Computed properties of BaCaAuP (F-43m)

BaCaAuP was modelled from BaCaAuSb (F-43m) by replacing Sb by P.

How was it computed?
We optimised the atoms and lattice with plane-wave r2SCAN in VASP, keeping the symmetry. We then ran the hybrid HSE06 (VASP) on the result.

Computing times, on virtual CPUs of a shared Intel Xeon server
Method | k-points | One run
r2SCAN (VASP) | 6×6×6 | not given
SCAN (GPAW) | 6×6×6 | 56 s on 2 CPUs
TM (VASP) | 6×6×6 | not given
PBEsol0 (VASP) | 4×4×4 | not given
HSE06 (VASP) | 4×4×4 | not given
One run is the wall time to compute the 4-atom cell from scratch, at fixed geometry with those k-points, plus any analysis of its bands, orbitals and charges, which differs between methods.

The formation energy's elemental references include orthorhombic P. A mobility here is the drift mobility that phonons alone allow, with no impurities, defects or alloy disorder; a Hall mobility can be 0.6 to 2 times that. It is from the Boltzmann equation at the r2SCAN geometry, with bands fitted to a separate HSE06 run and spin–orbit coupling added. The phonons and couplings are PBEsol's, as the program for them takes no meta-GGA. The phonons are adjusted to match the speeds of sound and zone-centre vibrations of r2SCAN (VASP), and PBEsol's permittivity is lowered by a rule tuned to measured ones. In tests with r2SCAN the mobility was 0.7 to 1.2 times the highest measured one for the purest crystals (Si, Ge, GaAs and InP). Across 33 crystals this ratio was typically 1.3, as it was with PBEsol, and between 0.8 and 5 in four cases out of five. A change of under about 10% can be numerical.

Where are the atoms?
The crystal is cubic (F-43m). Its primitive cell in JSON:
{"lattice_angstrom": [[0.0, 3.7734, 3.7734], [3.7734, 0.0, 3.7734], [3.7734, 3.7734, 0.0]], "species": ["Ca", "P", "Ba", "Au"], "fractional": [[0.5, 0.5, 0.5], [0.25, 0.25, 0.25], [0.0, 0.0, 0.0], [0.75, 0.75, 0.75]]}

What does the calculation predict?
Method | Band gap (eV) | Formation energy (eV/atom) | Volume per atom (Å³) | Electron mobility at 300 K (mean over directions), in cm²/(V s)
r2SCAN | 0.78 | −0.980 | 26.86 | 363
HSE06 | 0.89 | n/a | n/a | n/a

In r2SCAN the gap is indirect; the valence edge is mainly P p and Au s. The hybrid PBEsol0 in the program VASP disagrees on the band gap, giving 1.40 eV. Local-orbital PBEsol+D3 in the program PySCF disagrees on the band gap, giving 0.41 eV.

What is known of its stability?
At 0 K, r2SCAN finds no imaginary vibration at the zone centre, though the machine-learned potential SevenNet-l3i5 finds almost no stiffness against one strain.